Crystal record: FeRuB2 (Imm2)

This crystal was built from RuB (Immm) by replacing 50% of the Ru by Fe in an ordered pattern.

Our DFT code relaxed the cell in PBEsol, with our DFT code's soft PAW datasets, plane waves to 420 eV, Gaussian smearing of 0.1 eV. A copy was also relaxed with the hybrid HSE06 (our DFT code), the machine-learned potential MACE-MPA-0 and r2SCAN (our DFT code).

Computing times, on virtual CPUs of a shared AMD EPYC server
Method | k-points | One run
PBEsol (our DFT code) | 14×14×14 | 88 s on 1 CPU
r2SCAN (our DFT code) | 14×14×14 | 41 s on 1 CPU
OFR2 (VASP) | 14×14×14 | not given
HSE06 (our DFT code) | 11×11×11 | 46 s on 4 CPUs
HISS (our DFT code) | 11×11×11 | 38 s on 4 CPUs
RPA@r2SCAN (VASP) | n/a | not given
MACE-MPA-0 | n/a | under 1 s on 1 CPU
PBEsol+DMFT (w2dynamics) | 14×14×14 | not given
One run is the wall time to compute the 4-atom cell from scratch, at fixed geometry with those k-points, plus any analysis of its bands, orbitals and charges, which differs between methods. The RPA's time for a cell covers about twenty starts of its program, on the primitive cell and several k-meshes, which count as one run. DMFT's k-points and times are for primitive cells, which can have fewer atoms, and one run covers its bands and all the iterations of its loop.

The properties listed below are for a state with no moment on Fe. The Fermi velocity is from interpolated bands, which at times puts it 10 to 20% too low. HSE06 tends to make a metal's bands too wide and its moments too large, so a GGA is often nearer to measurement. The density of states is a broadened average over interpolated bands, and can be 20% or more from the value at the Fermi level itself.

The crystal is orthorhombic (Imm2). Its primitive cell in fractional coordinates:
a, b, c = 3.909, 3.909, 3.909 Å; α, β, γ = 137.97°, 104.75°, 90.15°
B 0.3143 0.9982 0.316
B 0.6822 0.9983 0.684
Fe 0.2547 0.2547 0
Ru 0.7487 0.7487 0

Property | PBEsol | HSE06 | MACE-MPA-0 | r2SCAN
Formation energy (eV/atom) | −0.285 | 0.024 | −0.213 | −0.134
Volume per atom (Å³) | 9.24 | 9.22 | 9.62 | 9.36
Bulk modulus (GPa) | 298 | n/a | 197 | 292
Density of states at E_F (states/eV per atom) | 0.43 | 0.27 | n/a | 0.42
Shear modulus (GPa) | 151 | n/a | 93 | 155
Debye temperature from elasticity (K) | 686 | n/a | 543 | 697
Highest phonon at Γ (cm⁻¹) | 880 | 859 | 717 | 877
Mean Fermi velocity (10⁵ m/s) | 4.1 | 4.7 | n/a | 4.2

It has no band gap in PBEsol, and the states at the Fermi level are mainly Fe d and Ru d. It has none in HSE06 either. Dynamical mean-field theory (PBEsol+DMFT in w2dynamics; U = 6.6 eV and J = 0.82 eV on Fe d; U = 4.7 eV and J = 0.62 eV on Ru d) describes the paramagnet at 600 K. Such results depend on U and J. The paramagnet is a Fermi liquid. It has a mass enhancement of 1.4 and no large unscreened d moment.

At 0 K, PBEsol finds no imaginary vibration at the zone centre. The RPA's numerical error is about 5 meV per atom in a crystal with a clear gap and 15 in one without, or at times three times that, so it doesn't resolve smaller differences. Its formation energies count from magnetic elements whose own energies can be 0.1 to 0.2 eV per atom off. In RPA@r2SCAN (VASP), at the PBEsol geometry and so with some strain energy, this crystal's formation energy from the elements is −0.162 eV/atom.